Crystal record: Ca2C3 (Pnnm)

This crystal was derived from Mg2C3 (Pnnm) by replacing Mg by Ca.

Our DFT code relaxed the cell in r2SCAN, with our DFT code's soft PAW datasets, plane waves to 500 eV, Gaussian smearing of 0.02 eV. That geometry also served for the hybrid HSE06 (VASP). A copy was also relaxed with PBEsol (our DFT code) and the machine-learned potential PET-OMat-S.

Computing times, on virtual CPUs of a shared Intel Xeon server
Method | k-points | One run
r2SCAN (our DFT code) | 5×4×7 | 81 s on 1 CPU
PBEsol (our DFT code) | 5×4×7 | 42 s on 1 CPU
TASK (VASP) | 5×4×7 | not given
DD-PBE0 (VASP) | 3×2×4 | not given
HSE06 (VASP) | 3×2×4 | not given
PET-OMat-S | n/a | under 1 s on 1 CPU
One run is the wall time to compute the 10-atom cell from scratch, at fixed geometry with those k-points, plus any analysis of its bands, orbitals and charges, which differs between methods. One run of DD-PBE0 (VASP) leaves out the run for its permittivity.

The formation energy's elemental references include diamond-cubic C.

Property | Method and value
Band gap (eV) | r2SCAN gives 1.80, HSE06 gives 2.28, PBEsol gives 1.49
Formation energy (eV/atom) | r2SCAN gives −0.316, PBEsol gives −0.129, PET-OMat-S gives −0.189
Volume per atom (Å³) | r2SCAN gives 17.03, PBEsol gives 16.62, PET-OMat-S gives 17.38
Mean static permittivity | r2SCAN gives 10.9, PBEsol gives 11.5
Bulk modulus (GPa) | PBEsol gives 66
Harmonic-mean electron mass (m_e) | r2SCAN gives 0.708, PBEsol gives 0.695
Harmonic-mean hole mass (m_e) | r2SCAN gives 1.38, PBEsol gives 1.38

In r2SCAN the gap is indirect; the valence edge is mainly C p; the conduction edge is mainly Ca d and C p.

At 0 K, r2SCAN finds no imaginary vibration at the zone centre, though PET-OMat-S finds it unstable against strain.

The crystal is orthorhombic (Pnnm). Its primitive cell in fractional coordinates:
a, b, c = 5.577, 6.937, 4.402 Å; α, β, γ = 90°, 90°, 90°
C 0 0 0
C 0.5 0.5 0.5
C 0.1972 0.8921 0
C 0.8028 0.1079 0
C 0.6972 0.6079 0.5
C 0.3028 0.3921 0.5
Ca 0.3837 0.2279 0
Ca 0.6163 0.7721 0
Ca 0.8837 0.2721 0.5
Ca 0.1163 0.7279 0.5

Ca has 7 C at 2.48 to 2.97 Å.